Crystal record: Ca3Cu2FeO6 (P4/mmm)

The starting structure is that of CaCuO2 (P4/mmm), with 1/3 of the Cu replaced by Fe in one ordered arrangement.

PBEsol: plane-wave DFT (VASP), gave the structure
PET-OMat-S: machine-learned potential, relaxed for itself

Computing times, on virtual CPUs of a shared server
Method | k-points | One run
PBEsol (VASP) | 8×8×3 | 3.3 min on 8 CPUs
PET-OMat-S | n/a | under 1 s on 1 CPU
One run is the wall time to compute the 12-atom cell from scratch, at fixed geometry with those k-points, plus any analysis of its bands, orbitals and charges, which differs between methods.

PBEsol often misses the gap of magnetic compounds like this one. The density of states is a broadened average over interpolated bands, and can be 20% or more from the value at the Fermi level itself. The spins were started parallel, and another order may lie lower. The k-mesh alone can make changes of about 3% in the density of states, so its trend here is hardly resolved.

data_Ca3Cu2FeO6
_symmetry_space_group_name_H-M 'P4/mmm'
_symmetry_Int_Tables_number 123
_cell_length_a 3.822
_cell_length_b 3.822
_cell_length_c 9.518
_cell_angle_alpha 90
_cell_angle_beta 90
_cell_angle_gamma 90
loop_
_atom_site_label
_atom_site_fract_x
_atom_site_fract_y
_atom_site_fract_z
O1 0 0.5 0.1672
O2 0 0.5 0.5
Ca1 0.5 0.5 0
Ca2 0.5 0.5 0.324
Fe1 0 0 0.5
Cu1 0 0 0.1691

Property | PBEsol | PET-OMat-S
Formation energy (eV/atom) | −1.944 | n/a
Spin moment per atom (μB) | 0.27 | n/a
Volume per atom (Å³) | 11.59 | 12.25
Bulk modulus (GPa) | n/a | 111
Density of states within 0.4 eV of E_F (states/eV per atom) | 0.31 | n/a

It has no band gap in PBEsol.

At 0 K, PET-OMat-S finds it unstable, with imaginary vibration in a supercell of 48 atoms (down to 42i cm⁻¹).